Relaxed structures: ZnSnN2

Biaxial strain was applied to ZnSnN2 in the (0001) plane. Positive strain is tensile. Indices refer to the conventional cell of the ordered crystal (R3m). On the cubic axes of the simpler crystal in which Sn and Zn aren't told apart, (0001) is of the type {111}. The atoms and the rest of the lattice relaxed, so that the only stress is the imposed one.

ZnSnN2 (R3m), relaxed in r2SCAN+rVV10 (VASP):
{"group": "R3m", "cell": {"a": 3.384, "c": 16.381}, "sites": [["N", "3a", 0, 0, 0.372], ["N", "3a", 0, 0, 0.8775], ["Sn", "3a", 0, 0, 0.4951], ["Zn", "3a", 0, 0, 0.0054]]}

ZnSnN2 (R3m), relaxed in LDA (CP2K):
{"group": "R3m", "cell": {"a": 3.349, "c": 16.172}, "sites": [["N", "3a", 0, 0, 0.1227], ["N", "3a", 0, 0, 0.6277], ["Sn", "3a", 0, 0, 0.505], ["Zn", "3a", 0, 0, 0.9945]]}

ZnSnN2 (R3m), -2% biaxial strain in the (0001) plane, relaxed in r2SCAN (VASP):
{"group": "R3m", "cell": {"a": 3.323, "c": 16.633}, "sites": [["N", "3a", 0, 0, 0.1219], ["N", "3a", 0, 0, 0.6267], ["Sn", "3a", 0, 0, 0.5059], ["Zn", "3a", 0, 0, 0.9955]]}

ZnSnN2 (R3m), -2% biaxial strain in the (0001) plane, relaxed in PBEsol (VASP):
{"group": "R3m", "cell": {"a": 3.315, "c": 16.592}, "sites": [["N", "3a", 0, 0, 0.1212], ["N", "3a", 0, 0, 0.6273], ["Sn", "3a", 0, 0, 0.506], ["Zn", "3a", 0, 0, 0.9954]]}

ZnSnN2 (R3m), -2% biaxial strain in the (0001) plane, relaxed in r2SCAN+rVV10 (VASP):
{"group": "R3m", "cell": {"a": 3.317, "c": 16.597}, "sites": [["N", "3a", 0, 0, 0.1216], ["N", "3a", 0, 0, 0.627], ["Sn", "3a", 0, 0, 0.5058], ["Zn", "3a", 0, 0, 0.9956]]}

ZnSnN2 (R3m), -2% biaxial strain in the (0001) plane, relaxed in LDA (CP2K):
{"group": "R3m", "cell": {"a": 3.281, "c": 16.373}, "sites": [["N", "3a", 0, 0, 0.3734], ["N", "3a", 0, 0, 0.878], ["Sn", "3a", 0, 0, 0.4942], ["Zn", "3a", 0, 0, 0.0045]]}

ZnSnN2 (R3m), -1% biaxial strain in the (0001) plane, relaxed in r2SCAN (VASP):
{"group": "R3m", "cell": {"a": 3.357, "c": 16.529}, "sites": [["N", "3a", 0, 0, 0.3727], ["N", "3a", 0, 0, 0.8776], ["Sn", "3a", 0, 0, 0.4946], ["Zn", "3a", 0, 0, 0.005]]}

ZnSnN2 (R3m), -1% biaxial strain in the (0001) plane, relaxed in PBEsol (VASP):
{"group": "R3m", "cell": {"a": 3.349, "c": 16.485}, "sites": [["N", "3a", 0, 0, 0.3721], ["N", "3a", 0, 0, 0.8783], ["Sn", "3a", 0, 0, 0.4944], ["Zn", "3a", 0, 0, 0.0051]]}

ZnSnN2 (R3m), -1% biaxial strain in the (0001) plane, relaxed in r2SCAN+rVV10 (VASP):
{"group": "R3m", "cell": {"a": 3.35, "c": 16.489}, "sites": [["N", "3a", 0, 0, 0.3725], ["N", "3a", 0, 0, 0.878], ["Sn", "3a", 0, 0, 0.4946], ["Zn", "3a", 0, 0, 0.005]]}

ZnSnN2 (R3m), -1% biaxial strain in the (0001) plane, relaxed in LDA (CP2K):
{"group": "R3m", "cell": {"a": 3.315, "c": 16.273}, "sites": [["N", "3a", 0, 0, 0.1224], ["N", "3a", 0, 0, 0.6272], ["Sn", "3a", 0, 0, 0.5054], ["Zn", "3a", 0, 0, 0.995]]}

ZnSnN2 (R3m), +1% biaxial strain in the (0001) plane, relaxed in r2SCAN (VASP):
{"group": "R3m", "cell": {"a": 3.425, "c": 16.325}, "sites": [["N", "3a", 0, 0, 0.3718], ["N", "3a", 0, 0, 0.8768], ["Sn", "3a", 0, 0, 0.4955], ["Zn", "3a", 0, 0, 0.0058]]}

ZnSnN2 (R3m), +1% biaxial strain in the (0001) plane, relaxed in PBEsol (VASP):
{"group": "R3m", "cell": {"a": 3.417, "c": 16.279}, "sites": [["N", "3a", 0, 0, 0.1225], ["N", "3a", 0, 0, 0.6288], ["Sn", "3a", 0, 0, 0.5046], ["Zn", "3a", 0, 0, 0.9941]]}

ZnSnN2 (R3m), +1% biaxial strain in the (0001) plane, relaxed in r2SCAN+rVV10 (VASP):
{"group": "R3m", "cell": {"a": 3.418, "c": 16.274}, "sites": [["N", "3a", 0, 0, 0.3715], ["N", "3a", 0, 0, 0.8771], ["Sn", "3a", 0, 0, 0.4956], ["Zn", "3a", 0, 0, 0.0059]]}

ZnSnN2 (R3m), +1% biaxial strain in the (0001) plane, relaxed in LDA (CP2K):
{"group": "R3m", "cell": {"a": 3.382, "c": 16.081}, "sites": [["N", "3a", 0, 0, 0.123], ["N", "3a", 0, 0, 0.6282], ["Sn", "3a", 0, 0, 0.5047], ["Zn", "3a", 0, 0, 0.9941]]}

ZnSnN2 (R3m), +2% biaxial strain in the (0001) plane, relaxed in r2SCAN (VASP):
{"group": "R3m", "cell": {"a": 3.459, "c": 16.227}, "sites": [["N", "3a", 0, 0, 0.3714], ["N", "3a", 0, 0, 0.8765], ["Sn", "3a", 0, 0, 0.496], ["Zn", "3a", 0, 0, 0.0061]]}

ZnSnN2 (R3m), +2% biaxial strain in the (0001) plane, relaxed in PBEsol (VASP):
{"group": "R3m", "cell": {"a": 3.451, "c": 16.181}, "sites": [["N", "3a", 0, 0, 0.1228], ["N", "3a", 0, 0, 0.6292], ["Sn", "3a", 0, 0, 0.5042], ["Zn", "3a", 0, 0, 0.9937]]}

ZnSnN2 (R3m), +2% biaxial strain in the (0001) plane, relaxed in r2SCAN+rVV10 (VASP):
{"group": "R3m", "cell": {"a": 3.452, "c": 16.171}, "sites": [["N", "3a", 0, 0, 0.371], ["N", "3a", 0, 0, 0.8767], ["Sn", "3a", 0, 0, 0.496], ["Zn", "3a", 0, 0, 0.0062]]}

ZnSnN2 (R3m), +2% biaxial strain in the (0001) plane, relaxed in LDA (CP2K):
{"group": "R3m", "cell": {"a": 3.415, "c": 15.99}, "sites": [["N", "3a", 0, 0, 0.1233], ["N", "3a", 0, 0, 0.6287], ["Sn", "3a", 0, 0, 0.5043], ["Zn", "3a", 0, 0, 0.9938]]}

ZnSnN2 (R3m), +2% biaxial strain in the (0001) plane, other dimensions held, relaxed in r2SCAN (VASP):
{"group": "R3m", "cell": {"a": 3.459, "c": 16.428}, "sites": [["N", "3a", 0, 0, 0.3721], ["N", "3a", 0, 0, 0.8765], ["Sn", "3a", 0, 0, 0.4955], ["Zn", "3a", 0, 0, 0.0059]]}

ZnSnN2 (R3m), +2% biaxial strain in the (0001) plane, other dimensions held, relaxed in PBEsol (VASP):
{"group": "R3m", "cell": {"a": 3.451, "c": 16.38}, "sites": [["N", "3a", 0, 0, 0.1228], ["N", "3a", 0, 0, 0.6286], ["Sn", "3a", 0, 0, 0.5046], ["Zn", "3a", 0, 0, 0.9939]]}

ZnSnN2 (R3m), +2% biaxial strain in the (0001) plane, other dimensions held, relaxed in r2SCAN+rVV10 (VASP):
{"group": "R3m", "cell": {"a": 3.452, "c": 16.382}, "sites": [["N", "3a", 0, 0, 0.3717], ["N", "3a", 0, 0, 0.8767], ["Sn", "3a", 0, 0, 0.4955], ["Zn", "3a", 0, 0, 0.006]]}

ZnSnN2 (R3m), +2% biaxial strain in the (0001) plane, other dimensions held, relaxed in LDA (CP2K):
{"group": "R3m", "cell": {"a": 3.415, "c": 16.181}, "sites": [["N", "3a", 0, 0, 0.1233], ["N", "3a", 0, 0, 0.628], ["Sn", "3a", 0, 0, 0.5047], ["Zn", "3a", 0, 0, 0.994]]}
